Relaxed structures: Ti2O3

Films of Ti2O3 with (0001) faces were cut to different thicknesses. Each has the bulk's composition, and bare surfaces. The in-plane lattice was held at the bulk's, and all atoms relaxed.

The (0001) surface of Ti2O3 (R-3c), 4.6 Å film, relaxed in PBEsol (Quantum ESPRESSO):
10
Lattice="5.0431 0 0 -2.5215 4.3675 0 0 0 17.2902" pbc="T T F"
Ti 2.522 1.456 7.277
O -0.699 1.456 7.449
O 1.61 3.034 7.449
O -0.911 4.245 7.449
Ti 0 0 8.645
Ti 0 2.912 8.645
O 0.699 1.456 9.841
O -1.61 3.034 9.841
O 0.911 4.245 9.841
Ti 2.522 1.456 10.013

The (0001) surface of Ti2O3 (R-3c), 6.9 Å film, relaxed in PBEsol (Quantum ESPRESSO):
15
Lattice="5.0431 0 0 -2.5215 4.3675 0 0 0 19.605" pbc="T T F"
Ti 2.522 1.456 7.036
O -0.756 1.414 7.466
O 1.675 3.006 7.466
O -0.919 4.315 7.466
Ti 0 2.912 8.53
Ti 0 0 8.706
O 0.818 1.496 9.803
O -1.635 2.912 9.803
O 0.818 4.328 9.803
Ti 2.522 1.456 10.899
Ti 0 2.912 11.075
O 1.766 0.042 12.139
O 4.124 1.508 12.139
O 1.675 2.818 12.139
Ti 0 0 12.569

The (0001) surface of Ti2O3 (R-3c), 9.3 Å film, relaxed in PBEsol (Quantum ESPRESSO):
20
Lattice="5.0431 0 0 -2.5215 4.3675 0 0 0 21.9198" pbc="T T F"
Ti 2.522 1.456 7.005
O -0.765 1.41 7.475
O 1.683 3 7.475
O -0.918 4.325 7.475
Ti 0 2.912 8.529
Ti 0 0 8.723
O 0.777 1.52 9.807
O -1.594 2.934 9.807
O 0.816 4.281 9.807
Ti 2.522 1.456 10.773
Ti 0 2.912 11.147
O 1.705 0.087 12.112
O 4.115 1.433 12.112
O 1.744 2.847 12.112
Ti 0 0 13.197
Ti 2.522 1.456 13.39
O 3.44 0.042 14.444
O 0.838 1.367 14.444
O 3.286 2.958 14.444
Ti 0 2.912 14.915
